Relaxed structures: GaTe

In GaTe, one Ga atom in 16 was replaced by Cl, Pd or Bi. All runs used one cell of 32 atoms, in which the atoms and the lattice relaxed.

GaTe (P63/mmc), relaxed in HSE06+D3(BJ):
{"group": "P6_3/mmc", "cell": {"a": 4.025, "c": 16.426}, "sites": [["Ga", "4f", "1/3", "2/3", 0.1764], ["Te", "4f", "1/3", "2/3", 0.5996]]}

Cl substituting for Ga in GaTe (P63/mmc), 1 in 16, relaxed in rVV10:
{"group": "P3m1", "cell": {"a": 8.296, "c": 17.063}, "sites": [["Cl", "1a", 0, 0, 0.2279], ["Ga", "1a", 0, 0, 0.3581], ["Ga", "1c", "2/3", "1/3", 0.6765], ["Ga", "1c", "2/3", "1/3", 0.8214], ["Ga", "3d", 0.0035, 0.5017, 0.3165], ["Ga", "3d", 0.0119, 0.506, 0.1692], ["Ga", "3d", 0.1669, 0.3338, 0.8219], ["Ga", "3d", 0.1673, 0.3347, 0.6762], ["Te", "1a", 0, 0, 0.6017], ["Te", "1a", 0, 0, 0.8968], ["Te", "1c", "2/3", "1/3", 0.1025], ["Te", "1c", "2/3", "1/3", 0.3903], ["Te", "3d", 0.1725, 0.3451, 0.0886], ["Te", "3d", 0.1766, 0.3531, 0.4047], ["Te", "3d", 0.5005, 0.0011, 0.6008], ["Te", "3d", 0.5006, 0.0012, 0.897]]}

Cl substituting for Ga in GaTe (P63/mmc), 1 in 16, relaxed in HSE06+D3(BJ):
{"group": "P3m1", "cell": {"a": 8.02, "c": 16.58}, "sites": [["Cl", "1a", 0, 0, 0.2287], ["Ga", "1a", 0, 0, 0.3591], ["Ga", "1c", "2/3", "1/3", 0.6759], ["Ga", "1c", "2/3", "1/3", 0.8213], ["Ga", "3d", 0.0044, 0.5022, 0.3175], ["Ga", "3d", 0.012, 0.506, 0.1695], ["Ga", "3d", 0.1669, 0.3339, 0.8219], ["Ga", "3d", 0.1674, 0.3348, 0.6755], ["Te", "1a", 0, 0, 0.6], ["Te", "1a", 0, 0, 0.8977], ["Te", "1c", "2/3", "1/3", 0.1015], ["Te", "1c", "2/3", "1/3", 0.3918], ["Te", "3d", 0.1731, 0.3462, 0.0866], ["Te", "3d", 0.177, 0.3541, 0.4065], ["Te", "3d", 0.5006, 0.0013, 0.5992], ["Te", "3d", 0.5007, 0.0013, 0.8979]]}

Pd substituting for Ga in GaTe (P63/mmc), 1 in 16, relaxed in rVV10:
32
Lattice="8.348 -0.0001 -0.0026 -4.1741 7.2295 0.0026 -0.0053 0.003 16.7012" pbc="T T T"
Te 2.109 1.189 1.746
Te 4.157 4.826 1.719
Te 6.212 1.191 1.755
Te -0.015 4.864 1.758
Pd -0.012 2.414 2.727
Ga 4.156 2.41 2.973
Ga -2.099 6.035 2.976
Ga 2.066 6.033 2.977
Ga -0.025 2.421 5.193
Ga 4.152 2.423 5.45
Ga -2.112 6.032 5.453
Ga 2.072 6.03 5.454
Te 2.023 1.239 6.641
Te 6.28 1.237 6.642
Te -0.021 4.783 6.645
Te 4.156 4.827 6.733
Te -0.016 2.416 10.047
Te 4.158 2.411 10.021
Te -2.098 6.033 10.023
Te 2.067 6.033 10.022
Ga 2.077 1.208 11.31
Ga 6.24 1.208 11.308
Ga -0.015 4.832 11.311
Ga 4.159 4.825 11.295
Ga 2.078 1.207 13.789
Ga 6.242 1.207 13.787
Ga -0.014 4.831 13.79
Ga 4.16 4.825 13.779
Te -0.014 2.415 15.05
Te 4.16 2.419 15.066
Te -2.104 6.027 15.068
Te 2.077 6.028 15.067

Bi substituting for Ga in GaTe (P63/mmc), 1 in 16, relaxed in rVV10:
32
Lattice="8.377 -0.0263 -0.0458 -4.2113 7.2415 0.0458 -0.0918 0.053 17.0439" pbc="T T T"
Te 2.782 0.793 1.232
Te 6.35 1.17 1.724
Te 0.029 4.756 1.77
Te 4.179 4.797 1.79
Ga 4.198 2.321 2.976
Ga -2.044 6.044 3.022
Bi 0.434 2.149 3.127
Ga 2.084 6.007 3.067
Ga 4.013 2.384 5.485
Ga -2.191 6.173 5.531
Ga 1.979 6.067 5.561
Ga -0.34 2.596 5.741
Te 4.119 4.831 6.713
Te 1.905 1.3 6.836
Te 6.04 1.183 6.894
Te -0.138 5.018 6.94
Te 4.059 2.461 10.237
Te 1.95 6.084 10.243
Te -0.126 2.472 10.263
Te -2.235 6.095 10.283
Ga 6.161 1.244 11.496
Ga 1.976 1.259 11.523
Ga -0.13 4.883 11.542
Ga 4.043 4.876 11.499
Ga 1.994 1.248 14.007
Ga 6.189 1.236 13.981
Ga -0.109 4.863 14.026
Ga 4.046 4.874 13.969
Te 4.103 2.471 15.241
Te -0.089 2.451 15.308
Te -2.222 6.052 15.287
Te 1.979 6.067 15.307

Bi substituting for Ga in GaTe (P63/mmc), 1 in 16, relaxed in HSE06+D3(BJ):
32
Lattice="8.0875 -0.0242 -0.065 -4.0647 6.9918 0.065 -0.1302 0.0752 16.5586" pbc="T T T"
Te 2.712 0.751 1.13
Te 6.151 1.166 1.674
Te 0.008 4.558 1.739
Te 4.01 4.647 1.713
Ga 4.02 2.241 2.853
Ga -1.989 5.865 2.918
Ga 1.986 5.816 2.963
Bi 0.433 2.067 3.125
Ga 3.82 2.323 5.297
Ga 1.881 5.877 5.392
Ga -2.16 5.998 5.361
Ga -0.372 2.532 5.629
Te 3.951 4.681 6.52
Te 5.779 1.162 6.686
Te 1.8 1.278 6.665
Te -0.174 4.882 6.751
Te 3.896 2.391 9.925
Te 1.856 5.89 9.924
Te -0.141 2.399 9.953
Te -2.18 5.898 9.99
Ga 1.888 1.227 11.198
Ga 5.932 1.212 11.151
Ga -0.142 4.725 11.216
Ga 3.875 4.725 11.163
Ga 1.919 1.209 13.623
Ga 5.97 1.203 13.576
Ga -0.115 4.696 13.641
Ga 3.875 4.725 13.573
Te 3.961 2.403 14.816
Te -0.089 2.368 14.906
Te -2.158 5.836 14.881
Te 1.889 5.871 14.912
